Relaxed structures: NiAg3In6

One point defect at a time was put into NiAg3In6: Ag vacancy (site 3 of 3); In vacancy (next to 2 Ag, 6 In and 3 Ni); In vacancy (next to 5 Ag and 6 In). The perfect cell has 30 atoms. Its lattice was held, and the atoms relaxed.

NiAg3In6 (P3m1), relaxed in r2SCAN (VASP):
{"group": "P3m1", "cell": {"a": 4.692, "c": 11.204}, "sites": [["Ag", "1a", 0, 0, 0.0753], ["Ag", "1b", "1/3", "2/3", 0.4263], ["Ag", "1b", "1/3", "2/3", 0.9213], ["In", "1a", 0, 0, 0.3289], ["In", "1a", 0, 0, 0.8033], ["In", "1b", "1/3", "2/3", 0.1805], ["In", "1b", "1/3", "2/3", 0.6729], ["In", "1c", "2/3", "1/3", 0.5297], ["In", "1c", "2/3", "1/3", 0.9957], ["Ni", "1a", 0, 0, 0.5661]]}

NiAg3In6 (P3m1), relaxed in PBEsol (VASP):
{"group": "P3m1", "cell": {"a": 4.653, "c": 11.113}, "sites": [["Ag", "1a", 0, 0, 0.9257], ["Ag", "1b", "1/3", "2/3", 0.0777], ["Ag", "1b", "1/3", "2/3", 0.5729], ["In", "1a", 0, 0, 0.196], ["In", "1a", 0, 0, 0.6716], ["In", "1b", "1/3", "2/3", 0.3264], ["In", "1b", "1/3", "2/3", 0.8193], ["In", "1c", "2/3", "1/3", 0.0047], ["In", "1c", "2/3", "1/3", 0.4713], ["Ni", "1a", 0, 0, 0.4343]]}

A neutral Ag vacancy (site 3 of 3) in NiAg3In6 (P3m1), 30-atom cell, relaxed in r2SCAN (VASP):
{"group": "P31m", "cell": {"a": 8.127, "c": 11.204}, "sites": [["Ag", "1a", 0, 0, 0.0854], ["Ag", "2b", "1/3", "2/3", 0.0783], ["Ag", "2b", "1/3", "2/3", 0.5739], ["Ag", "3c", 0, 0.6655, 0.9228], ["In", "1a", 0, 0, 0.3513], ["In", "1a", 0, 0, 0.8064], ["In", "2b", "1/3", "2/3", 0.3272], ["In", "2b", "1/3", "2/3", 0.8181], ["In", "3c", 0, 0.3258, 0.4756], ["In", "3c", 0, 0.3315, 0.0032], ["In", "3c", 0, 0.6713, 0.197], ["In", "3c", 0, 0.6869, 0.6656], ["Ni", "3c", 0, 0.66, 0.4321]]}

A neutral Ag vacancy (site 3 of 3) in NiAg3In6 (P3m1), 30-atom cell, relaxed in PBEsol (VASP):
{"group": "P31m", "cell": {"a": 8.06, "c": 11.113}, "sites": [["Ag", "1a", 0, 0, 0.0849], ["Ag", "2b", "1/3", "2/3", 0.0768], ["Ag", "2b", "1/3", "2/3", 0.5725], ["Ag", "3c", 0, 0.6651, 0.924], ["In", "1a", 0, 0, 0.3506], ["In", "1a", 0, 0, 0.8078], ["In", "2b", "1/3", "2/3", 0.3262], ["In", "2b", "1/3", "2/3", 0.8174], ["In", "3c", 0, 0.3248, 0.4772], ["In", "3c", 0, 0.3311, 0.0034], ["In", "3c", 0, 0.6714, 0.1962], ["In", "3c", 0, 0.6861, 0.6663], ["Ni", "3c", 0, 0.6587, 0.4321]]}

A neutral In vacancy (next to 2 Ag, 6 In and 3 Ni) in NiAg3In6 (P3m1), 30-atom cell, relaxed in r2SCAN (VASP):
{"group": "P31m", "cell": {"a": 8.127, "c": 11.204}, "sites": [["Ag", "1a", 0, 0, 0.0695], ["Ag", "1a", 0, 0, 0.5549], ["Ag", "2b", "1/3", "2/3", 0.0767], ["Ag", "2b", "1/3", "2/3", 0.5687], ["Ag", "3c", 0, 0.6687, 0.9266], ["In", "1a", 0, 0, 0.8108], ["In", "2b", "1/3", "2/3", 0.3218], ["In", "2b", "1/3", "2/3", 0.8179], ["In", "3c", 0, 0.3145, 0.454], ["In", "3c", 0, 0.3381, 0.0159], ["In", "3c", 0, 0.6665, 0.6713], ["In", "3c", 0, 0.717, 0.2151], ["Ni", "3c", 0, 0.6454, 0.4396]]}

A neutral In vacancy (next to 2 Ag, 6 In and 3 Ni) in NiAg3In6 (P3m1), 30-atom cell, relaxed in PBEsol (VASP):
{"group": "P31m", "cell": {"a": 8.06, "c": 11.113}, "sites": [["Ag", "1a", 0, 0, 0.0673], ["Ag", "1a", 0, 0, 0.5555], ["Ag", "2b", "1/3", "2/3", 0.0756], ["Ag", "2b", "1/3", "2/3", 0.5677], ["Ag", "3c", 0, 0.6689, 0.9283], ["In", "1a", 0, 0, 0.8106], ["In", "2b", "1/3", "2/3", 0.3206], ["In", "2b", "1/3", "2/3", 0.8178], ["In", "3c", 0, 0.3138, 0.4541], ["In", "3c", 0, 0.3385, 0.0162], ["In", "3c", 0, 0.666, 0.6721], ["In", "3c", 0, 0.7185, 0.2148], ["Ni", "3c", 0, 0.6447, 0.44]]}

A neutral In vacancy (next to 5 Ag and 6 In) in NiAg3In6 (P3m1), 30-atom cell, relaxed in r2SCAN (VASP):
{"group": "P31m", "cell": {"a": 8.127, "c": 11.204}, "sites": [["Ag", "1a", 0, 0, 0.0744], ["Ag", "1a", 0, 0, 0.5759], ["Ag", "2b", "1/3", "2/3", 0.0772], ["Ag", "2b", "1/3", "2/3", 0.5731], ["Ag", "3c", 0, 0.6598, 0.9307], ["In", "1a", 0, 0, 0.3262], ["In", "2b", "1/3", "2/3", 0.3268], ["In", "2b", "1/3", "2/3", 0.8172], ["In", "3c", 0, 0.3234, 0.9896], ["In", "3c", 0, 0.3334, 0.4752], ["In", "3c", 0, 0.6649, 0.1968], ["In", "3c", 0, 0.6864, 0.6778], ["Ni", "3c", 0, 0.6633, 0.435]]}

A neutral In vacancy (next to 5 Ag and 6 In) in NiAg3In6 (P3m1), 30-atom cell, relaxed in PBEsol (VASP):
{"group": "P31m", "cell": {"a": 8.06, "c": 11.113}, "sites": [["Ag", "1a", 0, 0, 0.0728], ["Ag", "1a", 0, 0, 0.5735], ["Ag", "2b", "1/3", "2/3", 0.0764], ["Ag", "2b", "1/3", "2/3", 0.5725], ["Ag", "3c", 0, 0.6601, 0.9314], ["In", "1a", 0, 0, 0.3248], ["In", "2b", "1/3", "2/3", 0.3262], ["In", "2b", "1/3", "2/3", 0.817], ["In", "3c", 0, 0.3238, 0.9902], ["In", "3c", 0, 0.3336, 0.4764], ["In", "3c", 0, 0.6649, 0.1961], ["In", "3c", 0, 0.6873, 0.6787], ["Ni", "3c", 0, 0.6635, 0.4357]]}
